Relaxed structures: TaMoS3Se

One point defect at a time was put into TaMoS3Se: Mo-on-S antisite (site 3 of 6); Mo vacancy (next to 3 S and 3 Se). The perfect cell has 36 atoms. Its lattice was held, and the atoms relaxed.

TaMoS3Se (P3m1), relaxed in r2SCAN+rVV10:
{"group": "P3m1", "cell": {"a": 3.282, "c": 25.042}, "sites": [["Mo", "1c", "2/3", "1/3", 0.1324], ["Mo", "1c", "2/3", "1/3", 0.6229], ["S", "1b", "1/3", "2/3", 0.1924], ["S", "1b", "1/3", "2/3", 0.5622], ["S", "1b", "1/3", "2/3", 0.6836], ["S", "1c", "2/3", "1/3", 0.3147], ["S", "1c", "2/3", "1/3", 0.4397], ["S", "1c", "2/3", "1/3", 0.8058], ["Se", "1b", "1/3", "2/3", 0.0654], ["Se", "1c", "2/3", "1/3", 0.9366], ["Ta", "1b", "1/3", "2/3", 0.3771], ["Ta", "1b", "1/3", "2/3", 0.8672]]}

A neutral Mo-on-S antisite (site 3 of 6) in TaMoS3Se (P3m1), 36-atom cell, relaxed in r2SCAN+rVV10:
{"group": "P31m", "cell": {"a": 5.685, "c": 25.042}, "sites": [["Mo", "1a", 0, 0, 0.5153], ["Mo", "3c", 0, 0.6667, 0.1384], ["Mo", "3c", 0, 0.6681, 0.6116], ["S", "1a", 0, 0, 0.1986], ["S", "1a", 0, 0, 0.6696], ["S", "2b", "1/3", "2/3", 0.1985], ["S", "2b", "1/3", "2/3", 0.5534], ["S", "2b", "1/3", "2/3", 0.6734], ["S", "3c", 0, 0.6625, 0.3267], ["S", "3c", 0, 0.6667, 0.802], ["S", "3c", 0, 0.6741, 0.4526], ["Se", "1a", 0, 0, 0.0713], ["Se", "2b", "1/3", "2/3", 0.0712], ["Se", "3c", 0, 0.6666, 0.9331], ["Ta", "1a", 0, 0, 0.3885], ["Ta", "1a", 0, 0, 0.8635], ["Ta", "2b", "1/3", "2/3", 0.39], ["Ta", "2b", "1/3", "2/3", 0.8635]]}

A neutral Mo-on-S antisite (site 3 of 6) in TaMoS3Se (P3m1), 36-atom cell, relaxed in rVV10:
{"group": "P31m", "cell": {"a": 5.759, "c": 25.079}, "sites": [["Mo", "1a", 0, 0, 0.5164], ["Mo", "3c", 0, "2/3", 0.1383], ["Mo", "3c", 0, 0.6686, 0.6128], ["S", "1a", 0, 0, 0.1991], ["S", "1a", 0, 0, 0.6716], ["S", "2b", "1/3", "2/3", 0.1991], ["S", "2b", "1/3", "2/3", 0.5539], ["S", "2b", "1/3", "2/3", 0.6754], ["S", "3c", 0, 0.6629, 0.3248], ["S", "3c", 0, 0.6667, 0.8012], ["S", "3c", 0, 0.6736, 0.4523], ["Se", "1a", 0, 0, 0.0699], ["Se", "2b", "1/3", "2/3", 0.0698], ["Se", "3c", 0, 0.6666, 0.9344], ["Ta", "1a", 0, 0, 0.3874], ["Ta", "1a", 0, 0, 0.8635], ["Ta", "2b", "1/3", "2/3", 0.3888], ["Ta", "2b", "1/3", "2/3", 0.8634]]}

A neutral Mo vacancy (next to 3 S and 3 Se) in TaMoS3Se (P3m1), 36-atom cell, relaxed in r2SCAN+rVV10:
{"group": "P31m", "cell": {"a": 5.685, "c": 25.042}, "sites": [["Mo", "1a", 0, 0, 0.6218], ["Mo", "2b", "1/3", "2/3", 0.1405], ["Mo", "2b", "1/3", "2/3", 0.6218], ["S", "1a", 0, 0, 0.3131], ["S", "1a", 0, 0, 0.438], ["S", "1a", 0, 0, 0.8056], ["S", "2b", "1/3", "2/3", 0.3129], ["S", "2b", "1/3", "2/3", 0.438], ["S", "2b", "1/3", "2/3", 0.8054], ["S", "3c", 0, 0.3333, 0.6826], ["S", "3c", 0, 0.3333, 0.561], ["S", "3c", 0, 0.3355, 0.1933], ["Se", "1a", 0, 0, 0.9366], ["Se", "2b", "1/3", "2/3", 0.9363], ["Se", "3c", 0, 0.364, 0.0679], ["Ta", "3c", 0, 0.3334, 0.3756], ["Ta", "3c", 0, 0.3336, 0.867]]}

A neutral Mo vacancy (next to 3 S and 3 Se) in TaMoS3Se (P3m1), 36-atom cell, relaxed in rVV10:
{"group": "P31m", "cell": {"a": 5.759, "c": 25.079}, "sites": [["Mo", "1a", 0, 0, 0.6216], ["Mo", "2b", "1/3", "2/3", 0.141], ["Mo", "2b", "1/3", "2/3", 0.6216], ["S", "1a", 0, 0, 0.3128], ["S", "1a", 0, 0, 0.4393], ["S", "1a", 0, 0, 0.8042], ["S", "2b", "1/3", "2/3", 0.3127], ["S", "2b", "1/3", "2/3", 0.4392], ["S", "2b", "1/3", "2/3", 0.8039], ["S", "3c", 0, 0.3333, 0.6831], ["S", "3c", 0, 0.3333, 0.5601], ["S", "3c", 0, 0.3348, 0.1941], ["Se", "1a", 0, 0, 0.9373], ["Se", "2b", "1/3", "2/3", 0.9369], ["Se", "3c", 0, 0.3549, 0.0673], ["Ta", "3c", 0, 0.3334, 0.3761], ["Ta", "3c", 0, 0.3336, 0.8663]]}
